Relaxed structures: Cd4GeSe6

In Cd4GeSe6, one Se atom in 24 (site 1 of 6) was replaced by P, Sb or Te. All runs used one cell of 44 atoms, in which the atoms and the lattice relaxed.

Cd4GeSe6 (Cc), relaxed in HISS:
{"group": "Cc", "cell": {"a": 12.97, "b": 7.482, "c": 12.986, "beta": 109.86}, "sites": [["Cd", "4a", 0.133, 0.2962, 0.344], ["Cd", "4a", 0.3182, 0.3915, 0.6927], ["Cd", "4a", 0.3411, 0.1058, 0.0035], ["Cd", "4a", 0.4974, 0.4244, 0.4996], ["Ge", "4a", 0.0673, 0.2297, 0.7552], ["Se", "4a", 0.1149, 0.483, 0.6767], ["Se", "4a", 0.1402, 0.0216, 0.2027], ["Se", "4a", 0.1416, 0.2711, 0.9433], ["Se", "4a", 0.3214, 0.2463, 0.5071], ["Se", "4a", 0.378, 0.2599, 0.2], ["Se", "4a", 0.4478, 0.2735, 0.886]]}

Cd4GeSe6 (Cc), relaxed in HSE06:
{"group": "Cc", "cell": {"a": 13.05, "b": 7.529, "c": 13.061, "beta": 109.87}, "sites": [["Cd", "4a", 0.0029, 0.0743, 0.0007], ["Cd", "4a", 0.1592, 0.3942, 0.4963], ["Cd", "4a", 0.1814, 0.1078, 0.8071], ["Cd", "4a", 0.367, 0.2037, 0.1563], ["Ge", "4a", 0.4325, 0.2712, 0.7446], ["Se", "4a", 0.0523, 0.2272, 0.6142], ["Se", "4a", 0.1222, 0.2407, 0.2998], ["Se", "4a", 0.1786, 0.2535, 0.993], ["Se", "4a", 0.3585, 0.2294, 0.5562], ["Se", "4a", 0.3597, 0.4773, 0.2976], ["Se", "4a", 0.3849, 0.0173, 0.8234]]}

P substituting for Se (site 1 of 6) in Cd4GeSe6 (Cc), 1 in 24, spin-polarized, relaxed in r2SCAN:
44
Lattice="-0.0108 -7.5272 0.0261 2.094 3.7246 12.1795 -13.0313 -0.0186 -0.0113" pbc="T T T"
Cd -13.01 -6.937 0.031
Cd -6.468 -3.214 0.03
Se -2.14 -5.469 0.715
Se -8.6 -1.704 0.671
Se -6.362 -5.491 1.42
Se 0.218 -1.675 1.38
Cd -8.954 -6.009 1.937
Cd -2.35 -2.22 1.915
Ge -1.993 -5.793 3.05
Ge -8.485 -2.044 2.985
Se -9.722 -3.916 3.621
Se -6.253 -1.999 3.641
Se -3.156 -0.185 3.621
Se 0.26 -5.711 3.663
P -3.062 -3.911 3.718
Cd -5.499 -4.648 3.823
Cd -12.01 -0.825 3.755
Se -9.432 -0.131 3.981
Se 0.134 -1.939 6.02
Cd -6.643 -0.847 6.04
Se -6.413 1.804 6.037
Cd -0.087 -4.592 6.093
Cd -8.738 -4.349 6.099
Cd -2.195 -0.592 6.094
Se -4.301 -2.13 6.745
Se -10.82 1.64 6.767
Se -8.562 -2.085 7.498
Se -2.045 1.696 7.462
Cd -11.164 -1.574 8.021
Cd -4.651 2.167 8.017
Ge -4.157 -1.794 9.061
Ge -10.679 1.986 9.078
Se 1.129 -3.634 9.738
Se -1.923 -1.851 9.727
Se -5.369 0.087 9.712
Se -8.432 1.901 9.699
Cd -7.702 -3.003 9.845
Cd -1.203 0.783 9.828
Se -5.119 -3.683 10.089
Se 1.385 0.106 10.091
Cd -2.36 -3.015 12.146
Se -8.583 -1.893 12.106
Cd -8.816 0.756 12.117
Se -2.055 1.869 12.105

P substituting for Se (site 1 of 6) in Cd4GeSe6 (Cc), 1 in 24, spin-polarized, relaxed in PBEsol:
44
Lattice="-0.0158 -7.416 0.0367 2.0574 3.6531 11.9775 -12.835 -0.0273 -0.003" pbc="T T T"
Cd -6.385 -3.133 0.028
Cd -12.83 -6.773 0.095
Se -8.479 -1.589 0.64
Se -2.153 -5.241 0.735
Se 0.213 -1.643 1.343
Se -6.241 -5.373 1.435
Cd -2.289 -2.414 1.879
Cd -8.794 -5.953 1.951
Ge -8.33 -2.03 2.942
Ge -1.959 -5.756 3.051
Se 0.341 -5.699 3.535
Se -9.655 -3.862 3.538
Se -6.079 -1.969 3.55
Se -3.143 -0.298 3.473
Cd -11.771 -0.898 3.718
Cd -5.263 -4.556 3.787
P -2.832 -3.88 3.988
Se -9.235 -0.13 4.015
Cd -0.234 -4.497 5.861
Cd -6.583 -0.824 5.912
Se -6.362 -5.622 5.95
Cd -8.69 -4.315 5.994
Se 0.117 -1.896 5.952
Cd -2.225 -0.636 5.951
Se -4.294 -2.174 6.608
Se -10.777 1.605 6.632
Se -2.068 1.636 7.302
Se -8.446 -2.075 7.382
Cd -11 -1.545 7.941
Cd -4.63 2.119 7.897
Ge -4.105 -1.79 8.918
Ge -10.544 1.967 8.938
Se -1.849 -1.854 9.533
Se -8.268 1.832 9.469
Se 1.045 -3.545 9.636
Se -5.369 0.066 9.562
Cd -1.191 0.765 9.645
Cd -7.576 -2.989 9.701
Se -5.02 -3.672 10.01
Se 1.367 0.101 10.004
Cd -2.35 -2.968 11.937
Se -8.441 -1.874 11.93
Cd -8.676 0.753 11.889
Se -2.016 1.83 11.912

P substituting for Se (site 1 of 6) in Cd4GeSe6 (Cc), 1 in 24, spin-polarized, relaxed in HISS:
44
Lattice="-0.0096 -7.5063 0.0205 2.0851 3.7229 12.1794 -13.0031 -0.0166 -0.0073" pbc="T T T"
Cd -12.965 -6.926 0.025
Cd -6.442 -3.203 0.034
Se -2.119 -5.505 0.712
Se -8.575 -1.739 0.688
Se -6.346 -5.467 1.417
Se 0.221 -1.666 1.384
Cd -8.93 -5.982 1.913
Cd -2.345 -2.181 1.892
Ge -1.989 -5.785 3.03
Ge -8.476 -2.04 2.989
Se -9.661 -3.919 3.631
P -3.091 -3.912 3.631
Se -3.11 -0.193 3.634
Se 0.228 -5.688 3.687
Se -6.27 -1.989 3.674
Cd -5.529 -4.621 3.827
Cd -12.004 -0.803 3.757
Se -9.435 -0.133 3.931
Se 0.142 -1.929 6.015
Se -6.392 1.803 6.043
Cd -0.085 -4.57 6.114
Cd -8.7 -4.333 6.103
Cd -6.635 -0.835 6.058
Cd -2.169 -0.583 6.104
Se -4.286 -2.068 6.762
Se -10.786 1.677 6.78
Se -8.543 -2.082 7.498
Se -2.035 1.688 7.473
Cd -11.134 -1.57 8.006
Cd -4.633 2.162 8.011
Ge -4.156 -1.771 9.064
Ge -10.661 1.99 9.078
Se 1.161 -3.609 9.733
Se -5.326 0.111 9.722
Se -8.443 1.909 9.734
Cd -7.704 -2.989 9.845
Se -1.949 -1.837 9.754
Cd -1.214 0.779 9.834
Se -5.133 -3.655 10.039
Se 1.362 0.116 10.039
Se -8.566 -1.878 12.099
Cd -8.806 0.758 12.135
Se -2.056 1.875 12.097
Cd -2.359 -3.002 12.159

P substituting for Se (site 1 of 6) in Cd4GeSe6 (Cc), 1 in 24, spin-polarized, relaxed in HSE06:
44
Lattice="-0.0096 -7.5499 0.023 2.1027 3.7407 12.2475 -13.0866 -0.0165 -0.0118" pbc="T T T"
Cd -13.043 -6.969 0.025
Cd -6.48 -3.227 0.031
Se -2.131 -5.536 0.719
Se -8.625 -1.748 0.687
Se -6.39 -5.502 1.42
Se 0.221 -1.677 1.392
Cd -8.989 -6.019 1.929
Cd -2.356 -2.213 1.9
Ge -8.528 -2.059 3.004
Ge -2.001 -5.83 3.055
Se 0.236 -5.721 3.715
Se -9.726 -3.95 3.652
P -3.112 -3.944 3.653
Se -6.305 -1.999 3.693
Se -3.127 -0.213 3.653
Cd -5.562 -4.648 3.833
Cd -12.082 -0.811 3.773
Se -9.498 -0.137 3.955
Cd -0.081 -4.602 6.147
Cd -8.75 -4.353 6.139
Se 0.144 -1.942 6.051
Cd -6.669 -0.842 6.091
Cd -2.18 -0.585 6.139
Se -6.429 1.814 6.069
Se -4.308 -2.083 6.795
Se -10.849 1.689 6.812
Se -8.596 -2.091 7.54
Se -2.048 1.699 7.511
Cd -11.204 -1.58 8.051
Cd -4.663 2.177 8.051
Ge -4.182 -1.776 9.114
Ge -10.728 2.008 9.127
Se 1.165 -3.623 9.795
Se -1.957 -1.852 9.809
Se -5.362 0.12 9.775
Se -8.492 1.915 9.785
Cd -7.755 -3.011 9.896
Cd -1.225 0.78 9.883
Se -5.166 -3.676 10.096
Se 1.368 0.118 10.099
Cd -2.367 -3.021 12.226
Se -8.616 -1.89 12.167
Cd -8.852 0.763 12.201
Se -2.064 1.882 12.164

Sb substituting for Se (site 1 of 6) in Cd4GeSe6 (Cc), 1 in 24, spin-polarized, relaxed in r2SCAN:
44
Lattice="0.0174 -7.4523 -0.0083 2.0625 3.7346 12.2689 -13.1416 0.0304 0.0259" pbc="T T T"
Cd -13.064 -6.833 0.021
Cd -6.535 -3.13 0.047
Se -2.098 -5.4 0.701
Se -8.668 -1.622 0.702
Se -6.401 -5.411 1.427
Se -12.901 -1.681 1.386
Cd -2.324 -2.471 1.704
Cd -9.013 -5.927 1.926
Ge -1.9 -5.792 3.03
Ge -8.555 -1.96 3.02
Se 0.375 -5.706 3.581
Se -9.764 -3.848 3.641
Se -3.034 -0.347 3.602
Se -6.32 -1.851 3.657
Cd -5.585 -4.491 3.806
Cd -12.105 -0.834 3.796
Se -9.534 -0.082 4.034
Sb -2.92 -3.778 4.277
Cd -0.158 -4.508 5.977
Se -6.515 -5.559 6.093
Se 0.164 -1.862 6.08
Cd -6.779 -0.743 6.074
Cd -8.858 -4.245 6.159
Cd -2.203 -0.577 6.176
Se -4.42 -1.956 6.854
Se -11.01 1.729 6.854
Se -2.125 1.733 7.507
Se -8.661 -1.979 7.562
Cd -11.245 -1.431 8.097
Cd -4.75 2.213 8.071
Ge -4.258 -1.68 9.172
Ge -10.842 2.072 9.167
Se 1.133 -3.521 9.792
Se -2.01 -1.786 9.799
Se -5.471 0.191 9.835
Se -8.584 1.943 9.763
Cd -7.788 -2.901 9.905
Cd -1.264 0.836 9.865
Se -5.208 -3.595 10.146
Se 1.32 0.156 10.148
Cd -2.4 -2.887 12.246
Se -8.663 -1.797 12.176
Cd -8.912 0.853 12.208
Se -2.124 1.911 12.156

Sb substituting for Se (site 1 of 6) in Cd4GeSe6 (Cc), 1 in 24, spin-polarized, relaxed in PBEsol:
44
Lattice="0.0163 -7.358 -0.0096 2.0479 3.69 12.1027 -12.9723 0.0285 0.0132" pbc="T T T"
Cd -12.908 -6.734 0.017
Cd -6.485 -3.07 0.026
Se -2.11 -5.306 0.679
Se -8.576 -1.529 0.661
Se -6.321 -5.321 1.407
Se -12.73 -1.659 1.358
Cd -2.278 -2.542 1.644
Cd -8.896 -5.872 1.913
Ge -1.89 -5.742 3.016
Ge -8.436 -1.93 2.975
Se 0.419 -5.617 3.469
Se -6.178 -1.79 3.548
Se -2.992 -0.441 3.533
Se -9.692 -3.804 3.571
Cd -11.929 -0.817 3.746
Cd -5.481 -4.399 3.751
Se -9.383 -0.062 4.051
Sb -2.84 -3.701 4.3
Cd -0.141 -4.45 5.85
Se -6.432 -5.468 5.998
Se 0.172 -1.831 6.016
Cd -6.688 -0.723 5.95
Cd -8.775 -4.196 6.059
Cd -2.192 -0.592 6.096
Se -4.387 -1.996 6.727
Se -10.889 1.654 6.732
Se -2.1 1.711 7.383
Se -8.531 -1.957 7.45
Cd -11.077 -1.373 7.996
Cd -4.687 2.205 7.969
Ge -4.193 -1.657 9.042
Ge -10.694 2.059 9.042
Se -1.927 -1.776 9.622
Se -8.415 1.901 9.577
Se 1.088 -3.442 9.664
Se -5.455 0.197 9.684
Cd -1.229 0.828 9.723
Cd -7.654 -2.874 9.772
Se -5.1 -3.57 10.076
Se 1.327 0.152 10.088
Cd -2.39 -2.848 12.045
Se -8.538 -1.769 12.008
Cd -8.78 0.859 12.013
Se -2.096 1.884 11.988

Te substituting for Se (site 1 of 6) in Cd4GeSe6 (Cc), 1 in 24, relaxed in r2SCAN:
44
Lattice="0.014 -7.5669 -0.0025 2.0619 3.7836 12.2339 -13.0339 0.0241 0.0105" pbc="T T T"
Cd -6.482 -3.206 0.04
Se -2.069 -5.521 0.658
Se -8.612 -1.693 0.676
Se -6.348 -5.501 1.401
Se 0.216 -1.726 1.379
Cd -8.957 -5.993 1.939
Cd -2.39 -2.203 1.858
Ge -1.894 -5.878 2.965
Ge -8.485 -2.011 2.99
Se 0.343 -5.804 3.627
Se -9.697 -3.897 3.634
Se -3.146 -0.166 3.603
Se -6.255 -1.954 3.657
Cd -5.585 -4.604 3.784
Cd -12.004 -0.834 3.781
Se -9.427 -0.103 3.998
Te -2.88 -3.842 4.127
Cd -0.125 -4.582 6.03
Cd -8.742 -4.309 6.136
Se 0.138 -1.917 6.051
Cd -6.702 -0.762 6.054
Cd -2.195 -0.544 6.116
Se -6.437 1.886 6.078
Se -4.36 -1.99 6.808
Se -10.866 1.734 6.797
Se -8.579 -2.039 7.529
Se -2.055 1.726 7.518
Cd -11.174 -1.528 8.075
Cd -4.663 2.222 8.068
Ge -4.194 -1.715 9.122
Ge -10.714 2.063 9.109
Se 1.122 -3.647 9.748
Se -1.953 -1.806 9.768
Se -5.406 0.162 9.788
Se -8.47 1.986 9.75
Cd -7.713 -2.959 9.878
Cd -1.21 0.815 9.872
Se -5.131 -3.643 10.102
Se 1.376 0.131 10.11
Se -8.595 -1.842 12.141
Se -2.099 1.936 12.13
Cd -10.909 -3.208 12.236
Cd -2.353 -2.972 12.184
Cd -8.862 0.812 12.158

Te substituting for Se (site 1 of 6) in Cd4GeSe6 (Cc), 1 in 24, relaxed in PBEsol:
44
Lattice="0.0096 -7.4843 -0.002 2.0361 3.7426 12.0725 -12.8418 0.0166 0.0077" pbc="T T T"
Cd -6.42 -3.157 0.029
Se -2.066 -5.386 0.624
Se -8.509 -1.612 0.639
Se -6.256 -5.431 1.378
Se 0.215 -1.688 1.36
Cd -8.83 -5.946 1.934
Cd -2.352 -2.21 1.852
Ge -1.861 -5.809 2.925
Ge -8.347 -1.99 2.947
Se 0.396 -5.73 3.545
Se -3.157 -0.169 3.529
Se -9.614 -3.857 3.568
Se -6.099 -1.938 3.576
Cd -5.481 -4.568 3.746
Cd -11.802 -0.831 3.744
Se -9.251 -0.089 4.016
Te -2.807 -3.788 4.151
Cd -0.125 -4.534 5.928
Cd -6.613 -0.761 5.948
Cd -8.654 -4.28 6.037
Se 0.123 -1.892 5.981
Cd -2.206 -0.551 6.014
Se -6.352 1.863 6.006
Se -4.324 -2.036 6.691
Se -10.728 1.646 6.679
Se -8.454 -2.039 7.427
Se -2.023 1.69 7.413
Cd -11.013 -1.501 7.987
Cd -4.593 2.209 7.98
Ge -4.119 -1.701 9.002
Ge -10.541 2.035 8.985
Se 1.051 -3.602 9.61
Se -1.861 -1.804 9.605
Se -5.377 0.16 9.648
Se -8.28 1.948 9.586
Cd -1.169 0.799 9.748
Cd -7.576 -2.935 9.757
Se -5.02 -3.624 10.038
Se 1.391 0.117 10.047
Cd -2.316 -2.94 12.003
Se -8.475 -1.828 11.987
Cd -8.729 0.803 11.975
Se -2.07 1.909 11.976
Cd -10.784 -3.16 12.064

Te substituting for Se (site 1 of 6) in Cd4GeSe6 (Cc), 1 in 24, relaxed in HISS:
44
Lattice="0.0146 -7.5439 -0.0012 2.0577 3.7699 12.2152 -13.0091 0.0251 0.0105" pbc="T T T"
Cd -6.452 -3.189 0.033
Se -2.055 -5.539 0.676
Se -8.583 -1.725 0.688
Se -6.335 -5.468 1.397
Se 0.214 -1.705 1.372
Cd -2.38 -2.191 1.838
Cd -8.934 -5.971 1.918
Ge -1.893 -5.866 2.97
Ge -8.472 -2.013 2.989
Se -9.644 -3.901 3.633
Se -3.103 -0.183 3.608
Se 0.316 -5.789 3.661
Se -6.27 -1.954 3.688
Cd -5.587 -4.588 3.779
Cd -11.997 -0.827 3.772
Se -9.433 -0.112 3.942
Te -2.894 -3.836 4.076
Cd -0.127 -4.571 6.046
Se 0.142 -1.922 6.034
Cd -8.708 -4.307 6.125
Cd -6.683 -0.766 6.071
Cd -2.172 -0.555 6.11
Se -6.42 1.87 6.061
Se -4.335 -1.959 6.811
Se -10.834 1.762 6.8
Se -8.563 -2.048 7.514
Se -2.055 1.708 7.5
Cd -11.15 -1.53 8.044
Cd -4.653 2.214 8.036
Ge -4.19 -1.705 9.111
Ge -10.698 2.062 9.098
Se 1.151 -3.624 9.737
Se -1.977 -1.791 9.789
Se -5.363 0.175 9.772
Se -8.482 1.986 9.77
Cd -7.714 -2.951 9.862
Cd -1.224 0.816 9.854
Se -5.144 -3.623 10.042
Se 1.348 0.137 10.047
Se -8.575 -1.83 12.119
Se -2.091 1.937 12.107
Cd -10.874 -3.189 12.215
Cd -2.35 -2.963 12.187
Cd -8.846 0.81 12.161

Te substituting for Se (site 1 of 6) in Cd4GeSe6 (Cc), 1 in 24, relaxed in HSE06:
44
Lattice="0.0138 -7.5904 0.0004 2.0684 3.7907 12.2809 -13.0858 0.0238 0.0126" pbc="T T T"
Cd -6.487 -3.222 0.04
Se -2.067 -5.575 0.677
Se -8.632 -1.742 0.687
Se -6.37 -5.51 1.411
Se 0.215 -1.722 1.383
Cd -8.985 -6.008 1.935
Cd -2.396 -2.203 1.856
Ge -1.907 -5.907 2.988
Ge -8.523 -2.034 3.004
Se -3.129 -0.188 3.63
Se 0.321 -5.822 3.678
Se -9.705 -3.934 3.658
Se -6.303 -1.965 3.705
Cd -5.622 -4.613 3.804
Cd -12.071 -0.828 3.793
Se -9.489 -0.118 3.966
Te -2.911 -3.86 4.107
Cd -0.132 -4.596 6.073
Se 0.14 -1.93 6.066
Cd -6.721 -0.772 6.102
Cd -2.186 -0.55 6.146
Se -6.461 1.882 6.096
Cd -8.76 -4.325 6.166
Se -4.36 -1.972 6.84
Se -10.9 1.778 6.831
Se -2.068 1.722 7.543
Se -8.615 -2.056 7.561
Cd -11.218 -1.543 8.093
Cd -4.682 2.222 8.084
Ge -10.765 2.079 9.146
Ge -4.217 -1.715 9.158
Se 1.153 -3.64 9.796
Se -1.986 -1.811 9.839
Se -5.399 0.177 9.829
Se -8.531 1.991 9.82
Cd -7.766 -2.978 9.917
Cd -1.238 0.811 9.906
Se -5.178 -3.647 10.099
Se 1.353 0.139 10.101
Se -8.628 -1.849 12.189
Cd -8.897 0.81 12.226
Se -2.105 1.942 12.175
Cd -10.938 -3.222 12.291
Cd -2.361 -2.987 12.251
